Zr4P (Pm-3m)

Zr4P was built from Zr4N (Pm-3m) by replacing N by P.

How was it computed?
VASP relaxed the cell in r2SCAN, with PBE PAW potentials (P, Zr_sv), a 520 eV cutoff, Gaussian smearing of 0.1 eV. A copy was also relaxed with the hybrid HSE06 (VASP) and PBEsol (VASP).

Computing times, on virtual CPUs of a shared Intel Xeon server
Method | k-points | One run
r2SCAN (VASP) | 9×9×9 | not given
r2SCAN (GPAW) | 9×9×9 | 9.3 min on 4 CPUs
PBEsol (VASP) | 9×9×9 | not given
MS2 (GPAW) | 9×9×9 | 18 min on 2 CPUs
OFR2 (VASP) | 9×9×9 | not given
HSE06 (VASP) | 8×8×8 | not given
RPA@r2SCAN (VASP) | n/a | not given
One run is the wall time to compute the 5-atom cell from scratch, at fixed geometry with those k-points, plus any analysis of its bands, orbitals and charges, which differs between methods. HSE06 (VASP) takes its exact exchange from every second k-point along each axis. The RPA's time for a cell covers about twenty starts of its program, on the primitive cell and several k-meshes, which count as one run.

A machine-learned potential finds that this structure, once disturbed, distorts and gains at least 29 meV per atom. The formation energy's elemental references include orthorhombic P. HSE06 tends to make a metal's bands too wide and its moments too large, so a GGA is often nearer to measurement. The density of states is a broadened average over interpolated bands, and can be 20% or more from the value at the Fermi level itself.

Where are the atoms?
The crystal is cubic (Pm-3m). Its primitive cell in extended XYZ format, in Å:
5
Lattice="4.9117 0 0 0 4.9117 0 0 0 4.9117" pbc="T T T"
P 2.456 2.456 2.456
Zr 0 0 0
Zr 0 2.456 2.456
Zr 2.456 0 2.456
Zr 2.456 2.456 0

What does the calculation predict?
Property | r2SCAN | HSE06 | PBEsol
Formation energy (eV/atom) | −0.379 | −0.409 | −0.318
Volume per atom (Å³) | 23.70 | 23.46 | 22.98
Bulk modulus (GPa) | 110 | n/a | 113
Density of states at E_F (states/eV per atom) | 1.08 | 0.87 | 1.11
Shear modulus (GPa) | 54 | n/a | 53
Debye temperature from elasticity (K) | 362 | n/a | 357

It has no band gap in r2SCAN, and the states at the Fermi level are mainly Zr d. It has none in HSE06 either.

What is known of its stability?
At 0 K, the machine-learned potential PET-OMat-S finds it unstable, with imaginary vibration at the zone centre (down to 47i cm⁻¹). The RPA's numerical error is about 5 meV per atom in a crystal with a clear gap and 15 in one without, or at times three times that, so it doesn't resolve smaller differences. In RPA@r2SCAN (VASP), at the r2SCAN geometry, this crystal's formation energy from the elements is −0.326 eV/atom.